Relaxed structures: Co4NiCu

In Co4NiCu, one Co atom in 16 (next to 6 Co, 3 Cu and 3 Ni) was replaced by Al or Rh. All runs used one cell of 24 atoms, in which the atoms and the lattice relaxed.

Co4NiCu (R3), spin-polarized, relaxed in r2SCAN+rVV10:
{"group": "R3", "cell": {"a": 4.273, "c": 12.183}, "sites": [["Co", "3a", 0, 0, 0.4179], ["Co", "9b", 0.0002, 0.3335, 0.2498], ["Cu", "3a", 0, 0, 0.0832], ["Ni", "3a", 0, 0, 0.7496]]}

Co4NiCu (R3), spin-polarized, relaxed in HISS:
{"group": "R3", "cell": {"a": 4.43, "c": 13.016}, "sites": [["Co", "3a", 0, 0, 0.5806], ["Co", "9b", 0.0009, 0.3352, 0.4176], ["Cu", "3a", 0, 0, 0.918], ["Ni", "3a", 0, 0, 0.2487]]}

Al substituting for Co (next to 6 Co, 3 Cu and 3 Ni) in Co4NiCu (R3), 1 in 16, spin-polarized, relaxed in r2SCAN:
{"group": "R3", "cell": {"a": 8.583, "c": 12.319}, "sites": [["Al", "3a", 0, 0, 0.5828], ["Co", "9b", 0.0001, 0.3325, 0.7504], ["Co", "9b", 0.0002, 0.5008, 0.582], ["Co", "9b", 0.1657, 0.6667, 0.4203], ["Co", "9b", 0.1673, 0.6698, 0.0797], ["Co", "9b", 0.1674, 0.1655, 0.0834], ["Cu", "3a", 0, 0, 0.9182], ["Cu", "9b", 0.0008, 0.5001, 0.916], ["Ni", "3a", 0, 0, 0.2498], ["Ni", "9b", 0.0001, 0.5, 0.2513]]}

Al substituting for Co (next to 6 Co, 3 Cu and 3 Ni) in Co4NiCu (R3), 1 in 16, spin-polarized, relaxed in PBEsol:
{"group": "R3", "cell": {"a": 8.535, "c": 12.14}, "sites": [["Al", "3a", 0, 0, 0.5829], ["Co", "9b", 0.0002, 0.8321, 0.7535], ["Co", "9b", 0.0002, 0.5002, 0.5837], ["Co", "9b", 0.0013, 0.3345, 0.4167], ["Co", "9b", 0.1662, 0.6674, 0.0799], ["Co", "9b", 0.167, 0.1651, 0.0832], ["Cu", "3a", 0, 0, 0.9174], ["Cu", "9b", 0.0013, 0.5006, 0.9154], ["Ni", "3a", 0, 0, 0.2495], ["Ni", "9b", 0.1669, 0.3339, 0.5843]]}

Al substituting for Co (next to 6 Co, 3 Cu and 3 Ni) in Co4NiCu (R3), 1 in 16, spin-polarized, relaxed in r2SCAN+rVV10:
{"group": "R3", "cell": {"a": 8.556, "c": 12.273}, "sites": [["Al", "3a", 0, 0, 0.5827], ["Co", "9b", 0, 0.3325, 0.7504], ["Co", "9b", 0.0002, 0.5008, 0.5821], ["Co", "9b", 0.1657, 0.6667, 0.4203], ["Co", "9b", 0.1671, 0.6696, 0.0797], ["Co", "9b", 0.1672, 0.1655, 0.0833], ["Cu", "3a", 0, 0, 0.9182], ["Cu", "9b", 0.0008, 0.5002, 0.916], ["Ni", "3a", 0, 0, 0.2498], ["Ni", "9b", 0.1667, 0.3334, 0.5846]]}

Rh substituting for Co (next to 6 Co, 3 Cu and 3 Ni) in Co4NiCu (R3), 1 in 16, spin-polarized, relaxed in r2SCAN:
{"group": "R3", "cell": {"a": 8.618, "c": 12.298}, "sites": [["Co", "9b", 0, 0.3338, 0.0837], ["Co", "9b", 0.0001, 0.4996, 0.5817], ["Co", "9b", 0.0007, 0.8303, 0.7524], ["Co", "9b", 0.1651, 0.6681, 0.0813], ["Co", "9b", 0.1658, 0.1657, 0.0836], ["Cu", "3a", 0, 0, 0.9168], ["Cu", "9b", 0.0042, 0.5022, 0.9163], ["Ni", "3a", 0, 0, 0.2502], ["Ni", "9b", 0.1687, 0.8308, 0.5842], ["Rh", "3a", 0, 0, 0.5835]]}

Rh substituting for Co (next to 6 Co, 3 Cu and 3 Ni) in Co4NiCu (R3), 1 in 16, spin-polarized, relaxed in PBEsol:
{"group": "R3", "cell": {"a": 8.569, "c": 12.127}, "sites": [["Co", "9b", 0.0001, 0.4997, 0.5835], ["Co", "9b", 0.0009, 0.8301, 0.7523], ["Co", "9b", 0.001, 0.3343, 0.4167], ["Co", "9b", 0.1649, 0.6668, 0.0811], ["Co", "9b", 0.1661, 0.1652, 0.0833], ["Cu", "3a", 0, 0, 0.9163], ["Cu", "9b", 0.0042, 0.5023, 0.9156], ["Ni", "3a", 0, 0, 0.25], ["Ni", "9b", 0.1685, 0.831, 0.584], ["Rh", "3a", 0, 0, 0.584]]}

Rh substituting for Co (next to 6 Co, 3 Cu and 3 Ni) in Co4NiCu (R3), 1 in 16, spin-polarized, relaxed in r2SCAN+rVV10:
{"group": "R3", "cell": {"a": 8.589, "c": 12.254}, "sites": [["Co", "9b", 0, 0.3339, 0.0837], ["Co", "9b", 0.0001, 0.4995, 0.5818], ["Co", "9b", 0.0006, 0.8303, 0.7524], ["Co", "9b", 0.165, 0.6679, 0.0812], ["Co", "9b", 0.1657, 0.1656, 0.0835], ["Cu", "3a", 0, 0, 0.9168], ["Cu", "9b", 0.0042, 0.5023, 0.9162], ["Ni", "3a", 0, 0, 0.2502], ["Ni", "9b", 0.1687, 0.8308, 0.5843], ["Rh", "3a", 0, 0, 0.5835]]}
